Relaxed structures: PtNiGe

The amount of Zn in PtNiGe was varied, by putting it in place of one Ni atom in cells of 24 and 15 atoms. In each cell the atoms and the lattice relaxed.

Zn substituting for Ni in PtNiGe (I-4m2), 12.5% Zn, relaxed in PBE (GPAW):
{"group": "I-4m2", "cell": {"a": 7.652, "c": 12.896}, "sites": [["Ge", "8i", 0, 0.242, 0.8798], ["Ge", "8i", 0, 0.2488, 0.3745], ["Ni", "2c", 0, 0.5, 0.25], ["Ni", "4e", 0, 0, 0.2499], ["Ni", "8g", 0.2486, 0.2486, 0.5], ["Pt", "2a", 0, 0, 0], ["Pt", "2b", 0, 0, 0.5], ["Pt", "4f", 0, 0.5, 0.0008], ["Pt", "8h", 0.2473, 0.2527, 0.75], ["Zn", "2d", 0, 0.5, 0.75]]}

Zn substituting for Ni in PtNiGe (I-4m2), 20% Zn, relaxed in PBE (GPAW):
{"group": "I-4", "cell": {"a": 8.483, "c": 6.598}, "sites": [["Ge", "2b", 0, 0, 0.5], ["Ge", "8g", 0.097, 0.2748, 0.9803], ["Ni", "8g", 0.101, 0.8012, 0.7344], ["Pt", "2d", 0, 0.5, 0.75], ["Pt", "8g", 0.0939, 0.7862, 0.2724], ["Zn", "2c", 0, 0.5, 0.25]]}
